Computed properties of Pt2Mg3 (P-3m1)

Pt2Mg3 was built from Pt2In3 (P-3m1) by replacing In by Mg.

We optimised the atoms and lattice with plane-wave r2SCAN, keeping the symmetry. For comparison we relaxed it with the hybrid HSE06, PBEsol and the machine-learned potential PET-OMat-S.

Computing times, on virtual CPUs of a shared AMD EPYC server
Method | k-points | One run
r2SCAN | 9×9×6 | 28 s on 1 CPU
PBEsol | 9×9×6 | 20 s on 1 CPU
r2SCAN+SOC | 9×9×6 | 59 s on 1 CPU
HSE06 | 7×7×5 | 42 s on 2 CPUs
HSE12s | 7×7×5 | 56 s on 2 CPUs
PET-OMat-S | n/a | under 1 s on 1 CPU
One run is the wall time to compute the 5-atom cell from scratch, at fixed geometry with those k-points, plus any analysis of its bands, orbitals and charges, which differs between methods.

HSE06 tends to make a metal's bands too wide and its moments too large, so a GGA is often nearer to measurement. The density of states is a broadened average over interpolated bands, and can be 20% or more from the value at the Fermi level itself.

The crystal is trigonal (P-3m1). Its primitive cell in fractional coordinates:
a, b, c = 4.442, 4.442, 5.369 Å; α, β, γ = 90°, 90°, 120°
Mg 0 0 0
Mg 0.3333 0.6667 0.6495
Mg 0.6667 0.3333 0.3505
Pt 0.3333 0.6667 0.1516
Pt 0.6667 0.3333 0.8484

Property | Method and value
Formation energy (eV/atom) | r2SCAN gives −0.748, HSE06 gives −0.787, PBEsol gives −0.651, PET-OMat-S gives −0.712
Volume per atom (Å³) | r2SCAN gives 18.35, HSE06 gives 18.48, PBEsol gives 18.25, PET-OMat-S gives 18.83
Bulk modulus (GPa) | r2SCAN gives 95, HSE06 gives 91, PBEsol gives 93, PET-OMat-S gives 85
Density of states at E_F (states/eV per atom) | r2SCAN gives 0.37, HSE06 gives 0.31, PBEsol gives 0.38
Shear modulus (GPa) | r2SCAN gives 41, HSE06 gives 36, PBEsol gives 40, PET-OMat-S gives 36
Debye temperature from elasticity (K) | r2SCAN gives 280, HSE06 gives 261, PBEsol gives 275, PET-OMat-S gives 264
Highest phonon at Γ (cm⁻¹) | HSE06 gives 303, PBEsol gives 311, PET-OMat-S gives 296

It has no band gap in r2SCAN. It has none in HSE06 or HSE12s either.

At 0 K, PBEsol finds no imaginary vibration at the zone centre.